Relaxed structures: LiBa2CuSb2

In LiBa2CuSb2, every Sb atom was replaced by P, As or Bi. Each began in the structure of LiBa2CuSb2, and the atoms and the lattice relaxed within its symmetry.

LiBa2CuSb2 (P-6m2), relaxed in PBEsol (VASP):
{"group": "P-6m2", "cell": {"a": 4.686, "c": 9.209}, "sites": [["Ba", "2h", "1/3", "2/3", 0.2524], ["Cu", "1f", "2/3", "1/3", 0.5], ["Li", "1a", 0, 0, 0], ["Sb", "1b", 0, 0, 0.5], ["Sb", "1e", "2/3", "1/3", 0]]}

LiBa2CuP2 (P-6m2), relaxed in PBEsol (VASP):
{"group": "P-6m2", "cell": {"a": 4.288, "c": 8.816}, "sites": [["Ba", "2h", "1/3", "2/3", 0.2507], ["Cu", "1f", "2/3", "1/3", 0.5], ["Li", "1a", 0, 0, 0], ["P", "1b", 0, 0, 0.5], ["P", "1e", "2/3", "1/3", 0]]}

LiBa2CuBi2 (P-6m2), relaxed in PBEsol (VASP):
{"group": "P-6m2", "cell": {"a": 4.796, "c": 9.246}, "sites": [["Ba", "2h", "1/3", "2/3", 0.2529], ["Bi", "1b", 0, 0, 0.5], ["Bi", "1e", "2/3", "1/3", 0], ["Cu", "1f", "2/3", "1/3", 0.5], ["Li", "1a", 0, 0, 0]]}

LiBa2CuAs2 (P-6m2), held on the lattice of LiBa2CuSb2, relaxed in r2SCAN (VASP):
{"group": "P-6m2", "cell": {"a": 4.735, "c": 9.41}, "sites": [["As", "1b", 0, 0, 0.5], ["As", "1e", "2/3", "1/3", 0], ["Ba", "2h", "1/3", "2/3", 0.2523], ["Cu", "1f", "2/3", "1/3", 0.5], ["Li", "1a", 0, 0, 0]]}

LiBa2CuAs2 (P-6m2), held on the lattice of LiBa2CuSb2, relaxed in PBEsol (VASP):
{"group": "P-6m2", "cell": {"a": 4.686, "c": 9.208}, "sites": [["As", "1b", 0, 0, 0.5], ["As", "1e", "2/3", "1/3", 0], ["Ba", "2h", "1/3", "2/3", 0.2527], ["Cu", "1f", "2/3", "1/3", 0.5], ["Li", "1a", 0, 0, 0]]}
